Tetragonal MgCoPd2B from first principles

MgCoPd2B was built from MgCoNi2B (P4/mmm) by replacing Ni by Cu, then replacing Cu by Pd.

How was it computed?
r2SCAN: meta-GGA DFT (our DFT code), gave the structure
PBEsol: plane-wave DFT (our DFT code), relaxed for itself
PET-OMat-S: machine-learned potential, relaxed for itself
BEEF-vdW: plane-wave DFT (VASP), relaxed for itself

Computing times, on virtual CPUs of a shared Intel Xeon server
Method | k-points | One run
r2SCAN (our DFT code) | 10×10×10 | 89 s on 1 CPU
r2SCAN (VASP) | 10×10×10 | not given
PBEsol (our DFT code) | 10×10×10 | 60 s on 1 CPU
BEEF-vdW (VASP) | 10×10×10 | not given
r2SCAN (our DFT code, second run) | 10×10×10 | 52 s on 1 CPU
HSE06 (our DFT code) | 10×10×10 | 49 s on 8 CPUs
PET-OMat-S | n/a | under 1 s on 1 CPU
PBEsol+DMFT (w2dynamics) | 14×14×14 | not given
One run is the wall time to compute the 5-atom cell from scratch, at fixed geometry with those k-points, plus any analysis of its bands, orbitals and charges, which differs between methods. DMFT's k-points and times are for primitive cells, which can have fewer atoms, and one run covers its bands and all the iterations of its loop.

The properties listed below are for a state with no moment on Co. BEEF-vdW is a GGA with nonlocal correlation for dispersion forces, fitted with surface chemistry in mind.

What does the calculation predict?
Property | r2SCAN | PBEsol | PET-OMat-S | BEEF-vdW
Formation energy (eV/atom) | −0.263 | −0.339 | −0.336 | −0.291
Volume per atom (Å³) | 13.10 | 12.94 | 13.47 | 13.64
Bulk modulus (GPa) | n/a | n/a | 144 | n/a
Highest TO phonon at Γ (cm⁻¹) | n/a | 612 | 596 | n/a

It has no band gap in r2SCAN. It has none in HSE06 either. Dynamical mean-field theory (PBEsol+DMFT in w2dynamics; U = 7.3 eV and J = 0.88 eV on Co d; U = 5.1 eV and J = 0.7 eV on Pd d) describes the paramagnet at 600 K. Such results depend on U and J. The paramagnet is a Fermi liquid. It has a mass enhancement of 2.1 and no large unscreened d moment.

What is known of its stability?
At 0 K, PBEsol finds no imaginary vibration at the zone centre.

Where are the atoms?
Tetragonal, P4/mmm (No. 123), with a = 4.148 Å, c = 3.808 Å
B 1d (1/2, 1/2, 1/2)
Mg 1a (0, 0, 0)
Co 1c (1/2, 1/2, 0)
Pd 2e (0, 1/2, 1/2)